TiCo2Ni (I-4m2)

This crystal was modelled from WCo2Ni (I-4m2) by replacing W by Ti.

Method
r2SCAN: meta-GGA DFT (VASP), gave the structure
PBEsol: plane-wave DFT (VASP), relaxed for itself
SevenNet-l3i5: machine-learned potential, relaxed for itself

Computing times, on virtual CPUs of a shared Intel Xeon server
Method | k-points | One run
r2SCAN (VASP) | 15×15×15 | not given
PBEsol (VASP) | 15×15×15 | not given
RPA@PBEsol (VASP) | n/a | not given
SevenNet-l3i5 | n/a | under 1 s on 1 CPU
PBEsol+DMFT (w2dynamics) | 18×18×18 | 9.9 min on 16 CPUs
One run is the wall time to compute the 4-atom cell from scratch, at fixed geometry with those k-points, plus any analysis of its bands, orbitals and charges, which differs between methods. The RPA's time for a cell covers about twenty starts of its program, on the primitive cell and several k-meshes, which count as one run. DMFT's k-points and times are for primitive cells, which can have fewer atoms, and one run covers its bands and all the iterations of its loop.

r2SCAN tends to overstate a metal's moments. The Fermi velocity is from interpolated bands, which at times puts it 10 to 20% too low. The density of states is a broadened average over interpolated bands, and can be 20% or more from the value at the Fermi level itself. Bulk TiCo2Ni was computed with parallel spins. At its relaxed geometry under PBEsol, one antiparallel start ends about 65 meV per magnetic atom higher, and no other order was tried. That test may not hold for r2SCAN, which finds much larger moments.

Structure
The crystal is tetragonal (I-4m2). Its primitive cell in JSON:
{"lattice_angstrom": [[-1.8215, 1.8215, 3.5267], [1.8215, -1.8215, 3.5267], [1.8215, 1.8215, -3.5267]], "species": ["Co", "Co", "Ni", "Ti"], "fractional": [[0.5, 0.5, 0.0], [0.25, 0.75, 0.5], [0.75, 0.25, 0.5], [0.0, 0.0, 0.0]]}

Properties
Property | Method and value
Formation energy (eV/atom) | PBEsol gives −0.293, SevenNet-l3i5 gives −0.327
Spin moment per atom (μB) | PBEsol gives 0.51
Volume per atom (Å³) | PBEsol gives 11.28, SevenNet-l3i5 gives 11.56
Bulk modulus (GPa) | SevenNet-l3i5 gives 179
Density of states at E_F (states/eV per atom) | PBEsol gives 0.91
Mean Fermi velocity (10⁵ m/s) | PBEsol gives 2.4

Dynamical mean-field theory (PBEsol+DMFT in w2dynamics; U = 7.3 eV and J = 0.88 eV on Co d; U = 8.5 eV and J = 0.93 eV on Ni d; U = 3.7 eV and J = 0.57 eV on Ti d) describes the paramagnet at 600 K. Such results depend on U and J. The paramagnet is a Fermi liquid. It has a mass enhancement of 1.9 and no large unscreened d moment.

Stability
At 0 K, SevenNet-l3i5 finds no imaginary vibration in a supercell of 32 atoms. The RPA's numerical error is about 5 meV per atom in a crystal with a clear gap and 15 in one without (40 in a magnetic metal), or at times three times that, so it doesn't resolve smaller differences. Its formation energies count from magnetic elements whose own energies can be 0.1 to 0.2 eV per atom off. In RPA@PBEsol (VASP), at the r2SCAN geometry and so with some strain energy, this crystal's formation energy from the elements is −0.220 eV/atom.